Relaxed structures: Ta2NbN3

In Ta2NbN3, every Nb atom was replaced by V or Mo. Each began in the structure of Ta2NbN3, and the atoms and the lattice relaxed within its symmetry.

Ta2NbN3 (P-6), relaxed in vdW-DF2 (SIESTA):
{"group": "P-6", "cell": {"a": 5.351, "c": 2.977}, "sites": [["N", "3j", 0.0053, 0.3888, 0], ["Nb", "1f", "2/3", "1/3", 0.5], ["Ta", "1a", 0, 0, 0], ["Ta", "1d", "1/3", "2/3", 0.5]]}

Ta2VN3 (P-6), relaxed in PBE (VASP):
{"group": "P-6", "cell": {"a": 5.135, "c": 2.848}, "sites": [["N", "3j", 0.3989, 0.0072, 0], ["Ta", "1a", 0, 0, 0], ["Ta", "1d", "1/3", "2/3", 0.5], ["V", "1f", "2/3", "1/3", 0.5]]}

Ta2VN3 (P-6), relaxed in vdW-DF2 (SIESTA):
{"group": "P-6", "cell": {"a": 5.252, "c": 2.905}, "sites": [["N", "3j", 0.3926, 0.0037, 0], ["Ta", "1a", 0, 0, 0], ["Ta", "1d", "1/3", "2/3", 0.5], ["V", "1f", "2/3", "1/3", 0.5]]}

Ta2MoN3 (P-6), relaxed in vdW-DF2 (SIESTA):
{"group": "P-6", "cell": {"a": 5.326, "c": 2.971}, "sites": [["Mo", "1f", "2/3", "1/3", 0.5], ["N", "3j", 0.0061, 0.388, 0], ["Ta", "1a", 0, 0, 0], ["Ta", "1d", "1/3", "2/3", 0.5]]}

Ta2VN3 (P-6), held on the lattice of Ta2NbN3, relaxed in PBE (VASP):
{"group": "P-6", "cell": {"a": 5.237, "c": 2.92}, "sites": [["N", "3j", 0.3934, 0.0037, 0], ["Ta", "1a", 0, 0, 0], ["Ta", "1d", "1/3", "2/3", 0.5], ["V", "1f", "2/3", "1/3", 0.5]]}

Ta2VN3 (P-6), held on the lattice of Ta2NbN3, relaxed in vdW-DF2 (SIESTA):
{"group": "P-6", "cell": {"a": 5.351, "c": 2.977}, "sites": [["N", "3j", 0, 0.3868, 0], ["Ta", "1a", 0, 0, 0], ["Ta", "1d", "1/3", "2/3", 0.5], ["V", "1f", "2/3", "1/3", 0.5]]}
